Relaxed structures: K3BiAs6Se12

In K3BiAs6Se12, every K atom was replaced by Na, Rb or Cs. Each began in the structure of K3BiAs6Se12, and the atoms and the lattice relaxed within its symmetry.

K3BiAs6Se12 (P-3), relaxed in HSE06 (VASP):
{"group": "P-3", "cell": {"a": 9.874, "c": 8.054}, "sites": [["As", "6g", 0.1613, 0.4543, 0.6278], ["Bi", "1b", 0, 0, 0.5], ["K", "1a", 0, 0, 0], ["K", "2d", "1/3", "2/3", 0.1588], ["Se", "6g", 0.0505, 0.7847, 0.2858], ["Se", "6g", 0.0971, 0.6222, 0.7904]]}

K3BiAs6Se12 (P-3), relaxed in PBEsol (VASP):
{"group": "P-3", "cell": {"a": 9.682, "c": 7.591}, "sites": [["As", "6g", 0.1567, 0.4537, 0.611], ["Bi", "1b", 0, 0, 0.5], ["K", "1a", 0, 0, 0], ["K", "2d", "1/3", "2/3", 0.1433], ["Se", "6g", 0.0693, 0.7862, 0.2899], ["Se", "6g", 0.0911, 0.6294, 0.7899]]}

Na3BiAs6Se12 (P-3), relaxed in PBEsol (VASP):
{"group": "P-3", "cell": {"a": 9.566, "c": 7.144}, "sites": [["As", "6g", 0.153, 0.4513, 0.625], ["Bi", "1b", 0, 0, 0.5], ["Na", "1a", 0, 0, 0], ["Na", "2d", "1/3", "2/3", 0.1334], ["Se", "6g", 0.0756, 0.792, 0.2687], ["Se", "6g", 0.0904, 0.63, 0.8166]]}

Na3BiAs6Se12 (P-3), relaxed in r2SCAN (VASP):
{"group": "P-3", "cell": {"a": 9.763, "c": 7.461}, "sites": [["As", "6g", 0.1547, 0.4498, 0.6371], ["Bi", "1b", 0, 0, 0.5], ["Na", "1a", 0, 0, 0], ["Na", "2d", "1/3", "2/3", 0.118], ["Se", "6g", 0.0595, 0.7909, 0.2625], ["Se", "6g", 0.0942, 0.6249, 0.8139]]}

Rb3BiAs6Se12 (P-3), relaxed in PBEsol (VASP):
{"group": "P-3", "cell": {"a": 9.743, "c": 7.907}, "sites": [["As", "6g", 0.1574, 0.453, 0.5972], ["Bi", "1b", 0, 0, 0.5], ["Rb", "1a", 0, 0, 0], ["Rb", "2d", "1/3", "2/3", 0.1278], ["Se", "6g", 0.0645, 0.7838, 0.3003], ["Se", "6g", 0.0913, 0.6285, 0.7677]]}

Rb3BiAs6Se12 (P-3), relaxed in r2SCAN (VASP):
{"group": "P-3", "cell": {"a": 9.919, "c": 8.177}, "sites": [["As", "6g", 0.1595, 0.4545, 0.6214], ["Bi", "1b", 0, 0, 0.5], ["Rb", "1a", 0, 0, 0], ["Rb", "2d", "1/3", "2/3", 0.1575], ["Se", "6g", 0.0525, 0.7832, 0.293], ["Se", "6g", 0.0961, 0.6245, 0.7823]]}

Cs3BiAs6Se12 (P-3), relaxed in PBEsol (VASP):
{"group": "P-3", "cell": {"a": 9.814, "c": 8.26}, "sites": [["As", "6g", 0.1585, 0.4522, 0.5834], ["Bi", "1b", 0, 0, 0.5], ["Cs", "1a", 0, 0, 0], ["Cs", "2d", "1/3", "2/3", 0.1159], ["Se", "6g", 0.0584, 0.7812, 0.3103], ["Se", "6g", 0.0913, 0.6268, 0.7459]]}

Cs3BiAs6Se12 (P-3), relaxed in r2SCAN (VASP):
{"group": "P-3", "cell": {"a": 10.011, "c": 8.594}, "sites": [["As", "6g", 0.1607, 0.4542, 0.6078], ["Bi", "1b", 0, 0, 0.5], ["Cs", "1a", 0, 0, 0], ["Cs", "2d", "1/3", "2/3", 0.1462], ["Se", "6g", 0.0462, 0.7806, 0.3048], ["Se", "6g", 0.0971, 0.6232, 0.7594]]}

Rb3BiAs6Se12 (P-3), held on the lattice of K3BiAs6Se12, relaxed in HSE06 (VASP):
{"group": "P-3", "cell": {"a": 9.88, "c": 8.056}, "sites": [["As", "6g", 0.1612, 0.4556, 0.618], ["Bi", "1b", 0, 0, 0.5], ["Rb", "1a", 0, 0, 0], ["Rb", "2d", "1/3", "2/3", 0.1589], ["Se", "6g", 0.0508, 0.7818, 0.2935], ["Se", "6g", 0.0976, 0.6242, 0.7807]]}

Rb3BiAs6Se12 (P-3), held on the lattice of K3BiAs6Se12, relaxed in PBEsol (VASP):
{"group": "P-3", "cell": {"a": 9.682, "c": 7.592}, "sites": [["As", "6g", 0.1578, 0.4545, 0.5995], ["Bi", "1b", 0, 0, 0.5], ["Rb", "1a", 0, 0, 0], ["Rb", "2d", "1/3", "2/3", 0.1393], ["Se", "6g", 0.068, 0.7832, 0.2967], ["Se", "6g", 0.0903, 0.6307, 0.7792]]}

Rb3BiAs6Se12 (P-3), held on the lattice of K3BiAs6Se12, relaxed in r2SCAN (VASP):
{"group": "P-3", "cell": {"a": 9.844, "c": 7.88}, "sites": [["As", "6g", 0.1581, 0.4556, 0.6225], ["Bi", "1b", 0, 0, 0.5], ["Rb", "1a", 0, 0, 0], ["Rb", "2d", "1/3", "2/3", 0.164], ["Se", "6g", 0.0581, 0.7828, 0.2912], ["Se", "6g", 0.0955, 0.6278, 0.7906]]}
